Relaxed structures: Pb3ZrTi2O9

One point defect at a time was put into Pb3ZrTi2O9: O vacancy (next to 2 Ti); Ti vacancy; Zr-on-Ti antisite. The perfect cell has 30 atoms. Its lattice was held, and the atoms relaxed.

A neutral O vacancy (next to 2 Ti) in Pb3ZrTi2O9 (Cmm2), 30-atom cell, relaxed in PBE (Quantum ESPRESSO):
{"group": "C2", "cell": {"a": 11.147, "b": 9.188, "c": 8.814, "beta": 108.43}, "sites": [["O", "2b", 0, 0.4968, 0.5], ["O", "4c", 0.0726, 0.2355, 0.3517], ["O", "4c", 0.0784, 0.49, 0.828], ["O", "4c", 0.0786, 0.9949, 0.8127], ["O", "4c", 0.0857, 0.7308, 0.3242], ["O", "4c", 0.1571, 0.0058, 0.1614], ["O", "4c", 0.1611, 0.4845, 0.1734], ["O", "4c", 0.2446, 0.7552, 0.0139], ["O", "4c", 0.2449, 0.9962, 0.4988], ["Pb", "2a", 0, 0.3223, 0], ["Pb", "2a", 0, 0.8194, 0], ["Pb", "4c", 0.1443, 0.828, 0.6408], ["Pb", "4c", 0.1589, 0.3169, 0.663], ["Ti", "4c", 0.0853, 0.541, 0.3359], ["Ti", "4c", 0.0904, 0.0479, 0.3278], ["Zr", "4c", 0.2485, 0.544, 0.0057]]}

A neutral Ti vacancy in Pb3ZrTi2O9 (Cmm2), 30-atom cell, relaxed in PBE (Quantum ESPRESSO):
29
Lattice="5.5736 0 4.594 -5.5736 0 4.594 2.7868 -8.3615 0" pbc="T T T"
Zr -0.01 -0.058 1.703
Ti -0.086 -5.735 1.808
O 4.629 -7.35 1.943
O 1.659 -6.8 2.145
O 1.205 -4.302 2.4
O 4.097 -4.695 2.509
O 0.798 -1.302 3.146
Pb -0.128 -3.138 3.639
Pb 2.522 -5.413 3.829
Pb 4.951 -2.757 3.799
Pb 2.668 -0.04 3.923
O -2.215 -2.578 3.977
Pb -2.908 -5.099 4.252
O -5.124 -0.302 4.373
Pb -2.696 -0.123 4.445
O 5.391 -5.766 4.652
O 2.734 -7.304 4.82
O 2.64 -3.451 4.777
O 0.313 -5.153 4.901
O 4.136 -1.552 6.152
O 1.38 -1.46 6.387
Ti 2.666 -2.731 6.518
Zr 2.891 -8.164 6.717
Ti 0.139 -5.551 6.713
O 4.139 -4.432 6.94
O -1.439 -1.12 6.927
O 4.604 -7.112 7.242
O 1.27 -4.054 7.289
O 1.574 -6.689 7.356

A neutral Zr-on-Ti antisite in Pb3ZrTi2O9 (Cmm2), 30-atom cell, relaxed in PBE (Quantum ESPRESSO):
30
Lattice="5.5736 0 4.594 -5.5736 0 4.594 2.7868 -8.3615 0" pbc="T T T"
Zr 2.773 -8.337 1.862
Ti -0.015 -5.547 1.884
Zr 2.785 -2.835 1.945
O -1.403 -4.183 2.341
O -1.443 -1.455 2.301
O 1.336 -6.914 2.361
O 4.231 -6.917 2.392
O 1.325 -4.236 2.441
O 4.25 -4.233 2.425
O 1.381 -1.392 2.441
Pb 5.565 -8.295 3.946
Pb -2.777 -5.515 3.914
Pb -0.106 -2.815 3.932
Pb 5.681 -2.837 3.933
Pb -2.775 -0.022 3.9
Pb 2.769 -5.615 3.983
O 2.723 -8.314 4.544
O -2.793 -2.828 4.603
O -0.017 -5.561 4.738
O 5.603 -5.531 4.73
O 2.789 -2.862 4.67
Ti 2.787 -2.83 6.422
Zr 2.802 -8.346 6.497
Ti 0.015 -5.558 6.483
O 4.231 -6.9 6.946
O 1.41 -4.186 6.929
O 1.447 -1.458 6.89
O 1.352 -6.901 6.985
O -1.401 -1.385 7.033
O 2.848 -8.337 9.105
